Relaxed structures: ZnS

Hydrostatic pressure was applied to ZnS. The atoms and the lattice relaxed at each pressure.

ZnS (R3m), at 12 GPa, relaxed in PBEsol (Quantum ESPRESSO):
{"group": "R3m", "cell": {"a": 3.635, "c": 44.731}, "sites": [["S", "3a", 0, 0, 0.0835], ["S", "3a", 0, 0, 0.2168], ["S", "3a", 0, 0, 0.4834], ["S", "3a", 0, 0, 0.6833], ["S", "3a", 0, 0, 0.9501], ["Zn", "3a", 0, 0, 0.1332], ["Zn", "3a", 0, 0, 0.2666], ["Zn", "3a", 0, 0, 0.5333], ["Zn", "3a", 0, 0, 0.7332], ["Zn", "3a", 0, 0, 0.9998]]}
